SrMoF6 (I4/m)

The starting structure is a calculated one, made by putting other elements into a structure from the Materials Project or the Crystallography Open Database and relaxing it with the learned potential PET-OMat.

We optimised the atoms and lattice with plane-wave PBEsol in GPAW, keeping the symmetry. For comparison we relaxed it with the machine-learned potential SevenNet-0.

Computing times, on virtual CPUs of a shared Intel Xeon server
Method | k-points | One run
PBEsol (GPAW) | 8×8×8 | 1.9 min on 8 CPUs
r2SCAN (VASP) | 8×8×8 | not given
HSE06 (VASP) | 5×5×5 | not given
SevenNet-0 | n/a | under 1 s on 1 CPU
One run is the wall time to compute the 8-atom cell from scratch, at fixed geometry with those k-points, plus any analysis of its bands, orbitals and charges, which differs between methods.

PBEsol often misses the gap of magnetic compounds like this one. The density of states is a broadened average over interpolated bands, and can be 20% or more from the value at the Fermi level itself. The spins were started parallel, and another order may lie lower. A review of the runs doubts the density of states, as the average over energy may be far from the value at the Fermi level itself, and can even change the other way.

Property | PBEsol | SevenNet-0
Formation energy (eV/atom) | −2.991 | n/a
Spin moment per atom (μB) | 0.25 | n/a
Volume per atom (Å³) | 20.50 | 21.37
Bulk modulus (GPa) | n/a | 29
Density of states at E_F (states/eV per atom) | 0.96 | n/a

It has no band gap in PBEsol, and the states at the Fermi level are mainly Mo d. PBEsol+DMFT in the program w2dynamics has no result, as its self-consistent loop didn't settle.

At 0 K, SevenNet-0 finds no imaginary vibration in a supercell of 64 atoms.

data_SrMoF6
_symmetry_space_group_name_H-M 'I4/m'
_symmetry_Int_Tables_number 87
_cell_length_a 6.14
_cell_length_b 6.14
_cell_length_c 8.699
_cell_angle_alpha 90
_cell_angle_beta 90
_cell_angle_gamma 90
loop_
_atom_site_label
_atom_site_fract_x
_atom_site_fract_y
_atom_site_fract_z
F1 0 0 0.2759
F2 0.2642 0.287 0
Sr1 0 0 0
Mo1 0 0 0.5